Crystal record: KAlTi2O6 (Amm2)

KAlTi2O6 was built from KLaZr2O6 (Cm; itself made from BaTiO3 by substitution) by replacing La by Al, then relaxing it anew from a structure of space group Cm, then replacing Zr by Ti.

Method
We optimised the atoms and lattice with plane-wave PBEsol in Quantum ESPRESSO, keeping the symmetry. We then ran the hybrid r2SCAN0 (VASP) on the result. For comparison we relaxed it with the machine-learned potential MACE-MPA-0.

Computing times, on virtual CPUs of a shared Intel Xeon server
Method | k-points | One run
PBEsol (Quantum ESPRESSO) | 6×6×4 | 3.6 min on 2 CPUs
r2SCAN0 (VASP) | 3×3×2 | not given
MACE-MPA-0 | n/a | under 1 s on 1 CPU
One run is the wall time to compute the 10-atom cell from scratch, at fixed geometry with those k-points, plus any analysis of its bands, orbitals and charges, which differs between methods.

Properties
Property | Method and value
Band gap (eV) | PBEsol gives 3.06, r2SCAN0 gives 5.76
Formation energy (eV/atom) | PBEsol gives −2.808, MACE-MPA-0 gives −2.905
Volume per atom (Å³) | PBEsol gives 15.95, MACE-MPA-0 gives 16.78
Bulk modulus (GPa) | MACE-MPA-0 gives 76
Harmonic-mean electron mass (m_e) | PBEsol gives 2.221

In PBEsol the gap is indirect; the valence edge is mainly O p; the conduction edge is mainly Ti d. Local-orbital PBEsol in the program CP2K has no result, as its relaxation didn't settle in 14 steps. r2SCAN in the program VASP has no result, as it relaxes the crystal to another structure.

Stability
At 0 K, MACE-MPA-0 finds no imaginary vibration in a supercell of 80 atoms.

Structure
data_KAlTi2O6
_symmetry_space_group_name_H-M 'Amm2'
_symmetry_Int_Tables_number 38
_cell_length_a 6.849
_cell_length_b 5.476
_cell_length_c 8.505
_cell_angle_alpha 90
_cell_angle_beta 90
_cell_angle_gamma 90
loop_
_atom_site_label
_atom_site_fract_x
_atom_site_fract_y
_atom_site_fract_z
O1 0.3122 0.2623 0.3452
O2 0 0 0.5144
O3 0.5 0 0.5899
K1 0 0 0.8506
Ti1 0.2688 0 0.4589
Al1 0.5 0 0.8043